Monoclinic Ag6Al from first principles

The starting structure is a calculated one from the Alexandria database (agm003258670).

Method
The geometry is from r2SCAN (500 eV cutoff) under symmetry constraints. Values from the hybrid HSE06, PBEsol and the machine-learned potential MACE-MPA-0 follow a separate relaxation.

Computing times, on virtual CPUs of a shared AMD EPYC server
Method | k-points | One run
r2SCAN | 10×10×6 | 1.9 min on 1 CPU
PBEsol | 10×10×6 | 72 s on 1 CPU
r2SCAN+SOC | 10×10×6 | 64 s on 4 CPUs
HSE06 | 8×8×5 | 52 s on 6 CPUs
HISS | 8×8×5 | 54 s on 6 CPUs
MACE-MPA-0 | n/a | under 1 s on 1 CPU
One run is the wall time to compute the 7-atom cell from scratch, at fixed geometry with those k-points, plus any analysis of its bands, orbitals and charges, which differs between methods.

HSE06 tends to make a metal's bands too wide and its moments too large, so a GGA is often nearer to measurement. The density of states is a broadened average over interpolated bands, and can be 20% or more from the value at the Fermi level itself.

Structure
The crystal is monoclinic (C2/m). Its primitive cell in extended XYZ format, in Å:
7
Lattice="4.4966 -2.0786 -0.0472 4.4966 2.0786 -0.0472 -0.8821 0 6.3526" pbc="T T T"
Al 0 0 0
Ag 0.919 0 2.657
Ag 7.192 0 3.601
Ag 1.772 0 5.436
Ag 6.339 0 0.823
Ag 3.652 0 1.75
Ag 4.459 0 4.508

Stability
At 0 K, r2SCAN finds no imaginary vibration at the zone centre.

Properties
Property | r2SCAN | HSE06 | PBEsol | MACE-MPA-0
Formation energy (eV/atom) | −0.017 | −0.031 | −0.056 | −0.037
Volume per atom (Å³) | 16.94 | 17.29 | 16.41 | 17.56
Bulk modulus (GPa) | n/a | n/a | 119 | 83
Density of states at E_F (states/eV per atom) | 0.27 | 0.24 | 0.28 | n/a
Shear modulus (GPa) | n/a | n/a | 33 | 23
Debye temperature from elasticity (K) | n/a | n/a | 245 | 203
Highest phonon at Γ (cm⁻¹) | 199 | n/a | 203 | 177

It has no band gap in r2SCAN. It has none in HSE06 or HISS either.